Relaxed structures: CuIn2GeO6

In CuIn2GeO6, every Cu atom was replaced by Mg or Cd. Each began in the structure of CuIn2GeO6, and the atoms and the lattice relaxed within its symmetry.

MgIn2GeO6 (P-6m2), unstable to distortion according to a learned potential, relaxed in r2SCAN (VASP):
{"group": "P-6m2", "cell": {"a": 3.432, "c": 11.583}, "sites": [["Ge", "1c", "1/3", "2/3", 0], ["In", "2g", 0, 0, 0.2665], ["Mg", "1f", "2/3", "1/3", 0.5], ["O", "1a", 0, 0, 0], ["O", "1b", 0, 0, 0.5], ["O", "2h", "1/3", "2/3", 0.1528], ["O", "2i", "2/3", "1/3", 0.3219]]}

MgIn2GeO6 (P-6m2), unstable to distortion according to a learned potential, relaxed in PBEsol (VASP):
{"group": "P-6m2", "cell": {"a": 3.433, "c": 11.608}, "sites": [["Ge", "1c", "1/3", "2/3", 0], ["In", "2g", 0, 0, 0.2653], ["Mg", "1f", "2/3", "1/3", 0.5], ["O", "1a", 0, 0, 0], ["O", "1b", 0, 0, 0.5], ["O", "2h", "1/3", "2/3", 0.1532], ["O", "2i", "2/3", "1/3", 0.3217]]}

CdIn2GeO6 (P-6m2), held on the lattice of CuIn2GeO6, relaxed in r2SCAN (VASP):
{"group": "P-6m2", "cell": {"a": 3.437, "c": 11.456}, "sites": [["Cd", "1f", "2/3", "1/3", 0.5], ["Ge", "1c", "1/3", "2/3", 0], ["In", "2g", 0, 0, 0.2533], ["O", "1a", 0, 0, 0], ["O", "1b", 0, 0, 0.5], ["O", "2h", "1/3", "2/3", 0.1511], ["O", "2i", "2/3", "1/3", 0.3043]]}

CdIn2GeO6 (P-6m2), held on the lattice of CuIn2GeO6, relaxed in PBEsol (VASP):
{"group": "P-6m2", "cell": {"a": 3.431, "c": 11.483}, "sites": [["Cd", "1f", "2/3", "1/3", 0.5], ["Ge", "1c", "1/3", "2/3", 0], ["In", "2g", 0, 0, 0.2527], ["O", "1a", 0, 0, 0], ["O", "1b", 0, 0, 0.5], ["O", "2h", "1/3", "2/3", 0.1516], ["O", "2i", "2/3", "1/3", 0.3054]]}
